Relaxed structures: RbNaAl2Si2

In RbNaAl2Si2, every Al atom was replaced by Ga, In or Tl. Each began in the structure of RbNaAl2Si2, and the atoms and the lattice relaxed within its symmetry.

RbNaAl2Si2 (P4mm), relaxed in PBEsol (VASP):
{"group": "P4mm", "cell": {"a": 4.162, "c": 8.508}, "sites": [["Al", "2c", 0, 0.5, 0.6217], ["Na", "1b", 0.5, 0.5, 0.3308], ["Rb", "1a", 0, 0, 0.9969], ["Si", "1a", 0, 0, 0.4395], ["Si", "1b", 0.5, 0.5, 0.7963]]}

RbNaAl2Si2 (P4mm), relaxed in BEEF-vdW (VASP):
{"group": "P4mm", "cell": {"a": 4.182, "c": 8.783}, "sites": [["Al", "2c", 0, 0.5, 0.6194], ["Na", "1b", 0.5, 0.5, 0.3393], ["Rb", "1a", 0, 0, 0.9994], ["Si", "1a", 0, 0, 0.4409], ["Si", "1b", 0.5, 0.5, 0.7884]]}

RbNaGa2Si2 (P4mm), relaxed in PBEsol (VASP):
{"group": "P4mm", "cell": {"a": 4.169, "c": 8.474}, "sites": [["Ga", "2c", 0, 0.5, 0.6215], ["Na", "1b", 0.5, 0.5, 0.3355], ["Rb", "1a", 0, 0, 0.9947], ["Si", "1a", 0, 0, 0.4366], ["Si", "1b", 0.5, 0.5, 0.7971]]}

RbNaGa2Si2 (P4mm), relaxed in BEEF-vdW (VASP):
{"group": "P4mm", "cell": {"a": 4.241, "c": 8.724}, "sites": [["Ga", "2c", 0, 0.5, 0.6192], ["Na", "1b", 0.5, 0.5, 0.3434], ["Rb", "1a", 0, 0, 0.9987], ["Si", "1a", 0, 0, 0.4353], ["Si", "1b", 0.5, 0.5, 0.7911]]}

RbNaIn2Si2 (P4mm), relaxed in PBEsol (VASP):
{"group": "P4mm", "cell": {"a": 4.484, "c": 8.268}, "sites": [["In", "2c", 0, 0.5, 0.6262], ["Na", "1b", 0.5, 0.5, 0.3143], ["Rb", "1a", 0, 0, 0.9938], ["Si", "1a", 0, 0, 0.4212], ["Si", "1b", 0.5, 0.5, 0.8252]]}

RbNaIn2Si2 (P4mm), relaxed in BEEF-vdW (VASP):
{"group": "P4mm", "cell": {"a": 4.57, "c": 8.617}, "sites": [["In", "2c", 0, 0.5, 0.6229], ["Na", "1b", 0.5, 0.5, 0.3281], ["Rb", "1a", 0, 0, 0.9974], ["Si", "1a", 0, 0, 0.4195], ["Si", "1b", 0.5, 0.5, 0.8162]]}

RbNaTl2Si2 (P4mm), relaxed in PBEsol (VASP):
{"group": "P4mm", "cell": {"a": 4.62, "c": 8.114}, "sites": [["Na", "1b", 0.5, 0.5, 0.3083], ["Rb", "1a", 0, 0, 0.9901], ["Si", "1a", 0, 0, 0.4169], ["Si", "1b", 0.5, 0.5, 0.836], ["Tl", "2c", 0, 0.5, 0.6278]]}

RbNaTl2Si2 (P4mm), relaxed in BEEF-vdW (VASP):
{"group": "P4mm", "cell": {"a": 4.74, "c": 8.476}, "sites": [["Na", "1b", 0.5, 0.5, 0.3229], ["Rb", "1a", 0, 0, 0.9932], ["Si", "1a", 0, 0, 0.4122], ["Si", "1b", 0.5, 0.5, 0.8294], ["Tl", "2c", 0, 0.5, 0.6246]]}

RbNaGa2Si2 (P4mm), held on the lattice of RbNaAl2Si2, relaxed in r2SCAN (VASP):
{"group": "P4mm", "cell": {"a": 4.171, "c": 8.64}, "sites": [["Ga", "2c", 0, 0.5, 0.6196], ["Na", "1b", 0.5, 0.5, 0.3436], ["Rb", "1a", 0, 0, 0.9953], ["Si", "1a", 0, 0, 0.4382], ["Si", "1b", 0.5, 0.5, 0.7905]]}

RbNaGa2Si2 (P4mm), held on the lattice of RbNaAl2Si2, relaxed in PBEsol (VASP):
{"group": "P4mm", "cell": {"a": 4.171, "c": 8.476}, "sites": [["Ga", "2c", 0, 0.5, 0.6215], ["Na", "1b", 0.5, 0.5, 0.3356], ["Rb", "1a", 0, 0, 0.9945], ["Si", "1a", 0, 0, 0.4367], ["Si", "1b", 0.5, 0.5, 0.797]]}

RbNaGa2Si2 (P4mm), held on the lattice of RbNaAl2Si2, relaxed in BEEF-vdW (VASP):
{"group": "P4mm", "cell": {"a": 4.186, "c": 8.759}, "sites": [["Ga", "2c", 0, 0.5, 0.6189], ["Na", "1b", 0.5, 0.5, 0.3429], ["Rb", "1a", 0, 0, 0.0003], ["Si", "1a", 0, 0, 0.4349], ["Si", "1b", 0.5, 0.5, 0.7912]]}
